Relaxed structures: LaPtGa2Al

In LaPtGa2Al, every Pt atom was replaced by Cu or Ag. Each began in the structure of LaPtGa2Al, and the atoms and the lattice relaxed within its symmetry.

LaPtGa2Al (Imm2), relaxed in LDA (GPAW):
{"group": "Imm2", "cell": {"a": 4.235, "b": 4.304, "c": 10.562}, "sites": [["Al", "2b", 0, 0.5, 0.2595], ["Ga", "2a", 0, 0, 0.4116], ["Ga", "2b", 0, 0.5, 0.7613], ["La", "2a", 0, 0, 0.0007], ["Pt", "2a", 0, 0, 0.6436]]}

LaPtGa2Al (Imm2), relaxed in BEEF-vdW (VASP):
{"group": "Imm2", "cell": {"a": 4.321, "b": 4.399, "c": 10.834}, "sites": [["Al", "2b", 0, 0.5, 0.26], ["Ga", "2a", 0, 0, 0.4101], ["Ga", "2b", 0, 0.5, 0.7615], ["La", "2a", 0, 0, 0.002], ["Pt", "2a", 0, 0, 0.643]]}

LaCuGa2Al (Imm2), relaxed in PBEsol (our DFT code):
{"group": "Imm2", "cell": {"a": 4.208, "b": 4.229, "c": 10.501}, "sites": [["Al", "2b", 0, 0.5, 0.2585], ["Cu", "2a", 0, 0, 0.6415], ["Ga", "2a", 0, 0, 0.4132], ["Ga", "2b", 0, 0.5, 0.7573], ["La", "2a", 0, 0, 0.0063]]}

LaCuGa2Al (Imm2), relaxed in BEEF-vdW (VASP):
{"group": "Imm2", "cell": {"a": 4.27, "b": 4.301, "c": 10.739}, "sites": [["Al", "2b", 0, 0.5, 0.2595], ["Cu", "2a", 0, 0, 0.6401], ["Ga", "2a", 0, 0, 0.4116], ["Ga", "2b", 0, 0.5, 0.7573], ["La", "2a", 0, 0, 0.0082]]}

LaAgGa2Al (Imm2), relaxed in PBEsol (our DFT code):
{"group": "Imm2", "cell": {"a": 4.271, "b": 4.303, "c": 10.966}, "sites": [["Ag", "2a", 0, 0, 0.6375], ["Al", "2b", 0, 0.5, 0.2647], ["Ga", "2a", 0, 0, 0.4077], ["Ga", "2b", 0, 0.5, 0.7659], ["La", "2a", 0, 0, 0.001]]}

LaAgGa2Al (Imm2), relaxed in LDA (GPAW):
{"group": "Imm2", "cell": {"a": 4.252, "b": 4.274, "c": 10.818}, "sites": [["Ag", "2a", 0, 0, 0.6388], ["Al", "2b", 0, 0.5, 0.2637], ["Ga", "2a", 0, 0, 0.4089], ["Ga", "2b", 0, 0.5, 0.7651], ["La", "2a", 0, 0, 0.0002]]}

LaAgGa2Al (Imm2), relaxed in BEEF-vdW (VASP):
{"group": "Imm2", "cell": {"a": 4.324, "b": 4.363, "c": 11.321}, "sites": [["Ag", "2a", 0, 0, 0.6351], ["Al", "2b", 0, 0.5, 0.2664], ["Ga", "2a", 0, 0, 0.4065], ["Ga", "2b", 0, 0.5, 0.7666], ["La", "2a", 0, 0, 0.0021]]}

LaCuGa2Al (Imm2), held on the lattice of LaPtGa2Al, relaxed in r2SCAN (our DFT code):
{"group": "Imm2", "cell": {"a": 4.291, "b": 4.362, "c": 10.71}, "sites": [["Al", "2b", 0, 0.5, 0.2588], ["Cu", "2a", 0, 0, 0.6431], ["Ga", "2a", 0, 0, 0.4126], ["Ga", "2b", 0, 0.5, 0.7565], ["La", "2a", 0, 0, 0.0057]]}

LaCuGa2Al (Imm2), held on the lattice of LaPtGa2Al, relaxed in PBEsol (our DFT code):
{"group": "Imm2", "cell": {"a": 4.261, "b": 4.33, "c": 10.636}, "sites": [["Al", "2b", 0, 0.5, 0.2587], ["Cu", "2a", 0, 0, 0.6427], ["Ga", "2a", 0, 0, 0.4137], ["Ga", "2b", 0, 0.5, 0.7562], ["La", "2a", 0, 0, 0.0055]]}

LaCuGa2Al (Imm2), held on the lattice of LaPtGa2Al, relaxed in BEEF-vdW (VASP):
{"group": "Imm2", "cell": {"a": 4.321, "b": 4.4, "c": 10.834}, "sites": [["Al", "2b", 0, 0.5, 0.2597], ["Cu", "2a", 0, 0, 0.6415], ["Ga", "2a", 0, 0, 0.412], ["Ga", "2b", 0, 0.5, 0.7563], ["La", "2a", 0, 0, 0.0072]]}
